Relaxed structures: AgCNS

In AgCNS, every S atom was replaced by Se or Te. Each began in the structure of AgCNS, and the atoms and the lattice relaxed within its symmetry.

AgCNS (Pnnm), relaxed in HSE06 (VASP):
{"group": "Pnnm", "cell": {"a": 7.162, "b": 11.409, "c": 4.253}, "sites": [["Ag", "4g", 0.1948, 0.1555, 0], ["C", "4g", 0.1637, 0.3776, 0.5], ["N", "4g", 0.243, 0.4666, 0.5], ["S", "4g", 0.0517, 0.2513, 0.5]]}

AgCNSe (Pnnm), held on the lattice of AgCNS, relaxed in HSE06 (VASP):
{"group": "Pnnm", "cell": {"a": 7.16, "b": 11.413, "c": 4.253}, "sites": [["Ag", "4g", 0.1801, 0.1427, 0], ["C", "4g", 0.1512, 0.3725, 0.5], ["N", "4g", 0.2398, 0.4577, 0.5], ["Se", "4g", 0.0149, 0.2392, 0.5]]}
